Relaxed structures: HfPt7

In HfPt7, a fraction x of the Hf atoms was replaced by Nb. Every composition used one cell of 16 atoms with 2 of these sites, and the atoms and the lattice relaxed.

HfPt7 (Fmmm), relaxed in r2SCAN (VASP):
{"group": "Fmmm", "cell": {"a": 5.599, "b": 5.6, "c": 16.069}, "sites": [["Hf", "4a", 0, 0, 0], ["Pt", "4b", 0, 0, 0.5], ["Pt", "8i", 0, 0, 0.2547], ["Pt", "16j", 0.25, 0.25, 0.1229]]}

HfPt7 (Fmmm), relaxed in PBEsol (VASP):
{"group": "Fmmm", "cell": {"a": 5.568, "b": 5.568, "c": 15.923}, "sites": [["Hf", "4a", 0, 0, 0], ["Pt", "4b", 0, 0, 0.5], ["Pt", "8i", 0, 0, 0.2544], ["Pt", "16j", 0.25, 0.25, 0.1234]]}

HfNbPt14 (Cmmm), relaxed in PBEsol (VASP):
{"group": "Cmmm", "cell": {"a": 5.573, "b": 15.797, "c": 5.57}, "sites": [["Hf", "2c", 0, 0.5, 0.5], ["Nb", "2a", 0, 0, 0], ["Pt", "2b", 0, 0.5, 0], ["Pt", "2d", 0, 0, 0.5], ["Pt", "4i", 0, 0.255, 0], ["Pt", "4j", 0, 0.247, 0.5], ["Pt", "16r", 0.248, 0.1225, 0.2484]]}

NbPt7 (Fmmm), relaxed in r2SCAN (VASP):
{"group": "Fmmm", "cell": {"a": 5.61, "b": 5.611, "c": 15.801}, "sites": [["Nb", "4a", 0, 0, 0], ["Pt", "4b", 0, 0, 0.5], ["Pt", "8i", 0, 0, 0.2541], ["Pt", "16j", 0.25, 0.25, 0.121]]}

NbPt7 (started in Fmmm), relaxed in PBEsol (VASP):
{"group": "I4/mmm", "cell": {"a": 3.939, "c": 15.696}, "sites": [["Nb", "2a", 0, 0, 0], ["Pt", "2b", 0, 0, 0.5], ["Pt", "4e", 0, 0, 0.2537], ["Pt", "8g", 0, 0.5, 0.1215]]}
